Crystal record: MgLa2FeS6 (R-3)

This crystal was derived from MgLa2FeO6 (R-3) by replacing O by S.

The geometry is from PBEsol (VASP, 520 eV cutoff) under symmetry constraints. Values from r2SCAN (VASP) follow a separate relaxation.

Computing times, on virtual CPUs of a shared AMD EPYC server
Method | k-points | One run
PBEsol (VASP) | 6×6×6 | not given
r2SCAN (VASP) | 6×6×6 | not given
PBEsol+DMFT (w2dynamics) | 6×6×6 | 15 min on 8 CPUs
One run is the wall time to compute the 10-atom cell from scratch, at fixed geometry with those k-points, plus any analysis of its bands, orbitals and charges, which differs between methods. DMFT's k-points and times are for primitive cells, which can have fewer atoms, and one run covers its bands and all the iterations of its loop.

The formation energy's elemental references include the S8 molecule. The density of states is a broadened average over interpolated bands, and can be 20% or more from the value at the Fermi level itself. The spins were started parallel, and another order may lie lower.

The crystal is trigonal (R-3). Its primitive cell in extended XYZ format, in Å:
10
Lattice="3.4135 1.9708 4.8541 -3.4135 1.9708 4.8541 0 -3.9416 4.8541" pbc="T T T"
S -1.293 -1.421 8.496
S 1.293 1.421 6.066
S 1.878 -0.409 8.496
S -1.878 0.409 6.066
S -0.584 1.831 8.496
S 0.584 -1.831 6.066
Mg 0 0 0
Fe 0 0 7.281
La 0 0 3.705
La 0 0 10.858

Method | Formation energy (eV/atom) | Spin moment per atom (μB) | Volume per atom (Å³) | Density of states at E_F (states/eV per atom)
PBEsol | −1.414 | 0.18 | 19.59 | 0.61
r2SCAN | n/a | 0.40 | n/a | 0.23

It has no band gap in PBEsol, and the states at the Fermi level are mainly Fe d and S p. The hybrid HSE06 in the program VASP has no result, as it failed a test of convergence. Dynamical mean-field theory (PBEsol+DMFT in w2dynamics; U = 7.2 eV and J = 0.82 eV on Fe d; a static U of 3 eV on S p; no 4f states) describes the paramagnet at 600 K. Such results depend on U and J, and a gap is typically 0.6 eV off. The paramagnet is an insulator, whose states are 61% Fe d just below the gap and 60% just above. It has a gap of about 0.2 eV and unscreened d moments of up to 2.2 μB.